Relaxed structures: SnGe4STe4

One point defect at a time was put into SnGe4STe4: Ge vacancy (site 1 of 4); Te vacancy (site 4 of 4). The perfect cell has 30 atoms. Its lattice was held, and the atoms relaxed.

SnGe4STe4 (Cm), relaxed in r2SCAN (VASP):
{"group": "Cm", "cell": {"a": 7.221, "b": 4.169, "c": 18.439, "beta": 97.5}, "sites": [["Ge", "2a", 0.1976, 0, 0.5937], ["Ge", "2a", 0.2971, 0.5, 0.3912], ["Ge", "2a", 0.3968, 0, 0.1903], ["Ge", "2a", 0.4964, 0.5, 0.9895], ["S", "2a", 0.402, 0.5, 0.7056], ["Sn", "2a", 0.0915, 0.5, 0.7747], ["Te", "2a", 0.0043, 0.5, 0.5135], ["Te", "2a", 0.1038, 0, 0.3111], ["Te", "2a", 0.2037, 0.5, 0.1104], ["Te", "2a", 0.3034, 0, 0.9096]]}

SnGe4STe4 (Cm), relaxed in RPBE (SIESTA):
{"group": "Cm", "cell": {"a": 7.394, "b": 4.269, "c": 18.783, "beta": 97.54}, "sites": [["Ge", "2a", 0.0035, 0, 0.0103], ["Ge", "2a", 0.1032, 0.5, 0.8091], ["Ge", "2a", 0.2028, 0, 0.6077], ["Ge", "2a", 0.302, 0.5, 0.405], ["S", "2a", 0.0986, 0, 0.2964], ["Sn", "2a", 0.4085, 0, 0.2259], ["Te", "2a", 0.1968, 0.5, 0.0911], ["Te", "2a", 0.2964, 0, 0.8899], ["Te", "2a", 0.3961, 0.5, 0.6886], ["Te", "2a", 0.4956, 0, 0.4864]]}

A neutral Ge vacancy (site 1 of 4) in SnGe4STe4 (Cm), 30-atom cell, relaxed in r2SCAN (VASP):
29
Lattice="6.2533 3.6103 0 -6.2533 3.6103 0 0 -2.4069 18.2815" pbc="T T T"
Te -2.088 1.208 2.059
Te 2.088 1.208 2.059
Te 0 4.811 2.053
Ge -4.207 2.427 3.553
Ge 0 2.361 3.554
Ge 4.207 2.427 3.553
Te 0 -0.001 5.69
Te -2.082 3.614 5.749
Te 2.082 3.614 5.749
Ge -2.136 1.23 7.283
Ge 2.136 1.23 7.283
Ge 0 4.756 7.287
Te -4.137 2.386 9.265
Te 4.137 2.386 9.265
Te 0 2.46 9.262
Ge -2.088 3.609 10.663
Ge 2.088 3.609 10.663
S -2.11 1.221 12.866
S 2.11 1.221 12.866
S 0 4.775 12.856
Sn -4.168 2.398 14.106
Sn 0 2.409 14.106
Sn 4.168 2.398 14.106
Te -2.079 3.615 16.627
Te 2.079 3.615 16.627
Te 0 -0.002 16.659
Ge -2.086 1.205 18.101
Ge 2.086 1.205 18.101
Ge 0 4.811 18.135

A neutral Ge vacancy (site 1 of 4) in SnGe4STe4 (Cm), 30-atom cell, relaxed in PBE (VASP):
29
Lattice="6.3104 3.6433 0 -6.3104 3.6433 0 0 -2.4289 18.0683" pbc="T T T"
Te -2.107 1.215 2.014
Te 2.107 1.215 2.014
Te 0 4.849 2.009
Ge 0 2.385 3.534
Ge -4.261 2.458 3.556
Ge 4.261 2.458 3.556
Te 0 -0.019 5.591
Te -2.105 3.64 5.648
Te 2.105 3.64 5.648
Ge -2.182 1.247 7.245
Ge 2.182 1.247 7.245
Ge 0 4.784 7.229
Te -4.169 2.399 9.135
Te 4.169 2.399 9.135
Te 0 2.476 9.146
Ge -2.102 3.634 10.632
Ge 2.102 3.634 10.632
S 0 4.78 12.643
S -2.167 1.261 12.652
S 2.167 1.261 12.652
Sn -4.206 2.43 13.936
Sn 0 2.436 13.937
Sn 4.206 2.43 13.936
Te -2.099 3.65 16.399
Te 2.099 3.65 16.399
Te 0 -0.001 16.461
Ge -2.108 1.221 17.914
Ge 2.108 1.221 17.914
Ge 0 4.866 17.951

A neutral Ge vacancy (site 1 of 4) in SnGe4STe4 (Cm), 30-atom cell, relaxed in RPBE (SIESTA):
29
Lattice="6.4034 3.697 0 -6.4034 3.697 0 0 -2.4647 18.6209" pbc="T T T"
Te -2.136 1.237 2.093
Te 2.136 1.237 2.093
Te 0 4.925 2.086
Ge 0 2.43 3.621
Ge -4.31 2.488 3.629
Ge 4.31 2.488 3.629
Te 0 -0.008 5.822
Te -2.134 3.695 5.868
Te 2.134 3.695 5.868
Ge -2.204 1.269 7.459
Ge 2.204 1.269 7.459
Ge 0 4.853 7.454
Te -4.208 2.421 9.414
Te 4.208 2.421 9.414
Te 0 2.524 9.428
Ge -2.135 3.689 10.939
Ge 2.135 3.689 10.939
S 0 4.852 13.039
S -2.198 1.275 13.052
S 2.198 1.275 13.052
Sn -4.269 2.463 14.345
Sn 0 2.475 14.347
Sn 4.269 2.463 14.345
Te -2.133 3.702 16.915
Te 2.133 3.702 16.915
Te 0 0.002 16.973
Ge -2.139 1.239 18.438
Ge 2.139 1.239 18.438
Ge 0 4.932 18.459

A neutral Te vacancy (site 4 of 4) in SnGe4STe4 (Cm), 30-atom cell, relaxed in r2SCAN (VASP):
29
Lattice="6.2533 3.6103 0 -6.2533 3.6103 0 0 -2.4069 18.2815" pbc="T T T"
Te -2.098 1.139 1.914
Te 2.098 1.139 1.914
Te 0 4.787 1.984
Ge -4.17 2.361 3.437
Ge 0 2.386 3.394
Ge 4.17 2.361 3.437
Te 0 -0.05 5.641
Te -2.087 3.571 5.654
Te 2.087 3.571 5.654
Ge -2.087 1.148 7.122
Ge 2.087 1.148 7.122
Ge 0 4.788 7.125
Te -4.181 2.395 9.397
Te 0 2.37 9.417
Te 4.181 2.395 9.397
Ge 0 -0.025 10.835
Ge -2.087 3.579 10.91
Ge 2.087 3.579 10.91
S -2.231 1.313 12.949
S 2.231 1.313 12.949
S 0 4.656 12.975
Sn -4.182 2.432 14.27
Sn 0 2.392 14.255
Sn 4.182 2.432 14.27
Te -2.038 3.688 16.744
Te 2.038 3.688 16.744
Ge 0 -1.904 17.97
Ge -2.02 1.167 18.054
Ge 2.02 1.167 18.054

A neutral Te vacancy (site 4 of 4) in SnGe4STe4 (Cm), 30-atom cell, relaxed in PBE (VASP):
29
Lattice="6.3104 3.6433 0 -6.3104 3.6433 0 0 -2.4289 18.0683" pbc="T T T"
Te -2.108 1.163 1.881
Te 2.108 1.163 1.881
Te 0 4.841 1.934
Ge -4.214 2.395 3.448
Ge 0 2.424 3.394
Ge 4.214 2.395 3.448
Te 0 -0.046 5.555
Te -2.106 3.609 5.576
Te 2.106 3.609 5.576
Ge -2.109 1.165 7.087
Ge 2.109 1.165 7.087
Ge 0 4.841 7.093
Te -4.217 2.414 9.26
Te 0 2.391 9.275
Te 4.217 2.414 9.26
Ge 0 -0.027 10.72
Ge -2.099 3.615 10.828
Ge 2.099 3.615 10.828
S -2.25 1.317 12.737
S 2.25 1.317 12.737
S 0 4.7 12.745
Sn 0 2.431 14.08
Sn -4.208 2.45 14.101
Sn 4.208 2.45 14.101
Te -2.065 3.701 16.511
Te 2.065 3.701 16.511
Ge 0 -1.931 17.779
Ge -2.005 1.149 17.873
Ge 2.005 1.149 17.873

A neutral Te vacancy (site 4 of 4) in SnGe4STe4 (Cm), 30-atom cell, relaxed in RPBE (SIESTA):
29
Lattice="6.4034 3.697 0 -6.4034 3.697 0 0 -2.4647 18.6209" pbc="T T T"
Te -2.138 1.185 1.952
Te 2.138 1.185 1.952
Te 0 4.893 2.009
Ge -4.271 2.429 3.509
Ge 0 2.437 3.49
Ge 4.271 2.429 3.509
Te 0 -0.05 5.756
Te -2.137 3.664 5.764
Te 2.137 3.664 5.764
Ge -2.139 1.183 7.277
Ge 2.139 1.183 7.277
Ge 0 4.899 7.293
Te 0 2.447 9.592
Te -4.273 2.453 9.571
Te 4.273 2.453 9.571
Ge 0 -0.023 11.057
Ge -2.132 3.678 11.137
Ge 2.132 3.678 11.137
S -2.231 1.312 13.157
S 2.231 1.312 13.157
S 0 4.837 13.161
Sn -4.24 2.472 14.523
Sn 0 2.509 14.506
Sn 4.24 2.472 14.523
Te -2.102 3.759 17.052
Te 2.102 3.759 17.052
Ge 0 -1.958 18.299
Ge -1.976 1.141 18.367
Ge 1.976 1.141 18.367
